HfTi2VO8 (Cm)

This crystal was modelled from Ti3VO8 (Cm; itself made from TiO2 by substitution) by replacing 33.3% of the Ti by Hf in an ordered pattern.

How was it computed?
The geometry is from PBE (VASP, 520 eV cutoff) under symmetry constraints. Single-point runs followed with TPSS (VASP). Values from the machine-learned potential PET-OMat-S+D3(BJ) follow a separate relaxation.

Computing times, on virtual CPUs of a shared server
Method | k-points | One run
PBE (VASP) | 7×7×4 | 4.2 min on 8 CPUs
TPSS (VASP) | 7×7×4 | 4.8 min on 16 CPUs
PET-OMat-S+D3(BJ) | n/a | under 1 s on 1 CPU
One run is the wall time to compute the 12-atom cell from scratch, at fixed geometry with those k-points, plus any analysis of its bands, orbitals and charges, which differs between methods.

The spins were started parallel, and another order may lie lower.

Where are the atoms?
The crystal is monoclinic (Cm). Its primitive cell in POSCAR format:
HfTi2VO8
1.0
6.2868 -1.9144 0.0182
6.2868 1.9144 0.0182
-1.9514 0 6.3827
O Hf Ti V
8 1 2 1
Direct
0.0593 0.0593 0.3749
0.6322 0.6322 0.7143
0.1413 0.1413 0.0133
0.9465 0.9465 0.6345
0.7393 0.7393 0.3494
0.8734 0.8734 0.0115
0.256 0.256 0.6453
0.3581 0.3581 0.3031
0.8015 0.8015 0.7091
0.0955 0.0955 0.6843
0.899 0.899 0.289
0.198 0.198 0.2714

What does the calculation predict?
Property | PBE | PET-OMat-S+D3(BJ) | TPSS
Band gap (eV) | 0.52 | n/a | 0.76
Formation energy (eV/atom) | −2.988 | n/a | n/a
Spin moment per atom (μB) | 0.08 | n/a | 0.08
Volume per atom (Å³) | 12.81 | 12.69 | n/a

In PBE the valence edge is mainly V d.

What is known of its stability?
At 0 K, PET-OMat-S+D3(BJ) finds no imaginary vibration at the zone centre. Its PBE energy of mixing from Ti3VO8 and Hf3VO8 in the Cm structure is +15 meV/atom.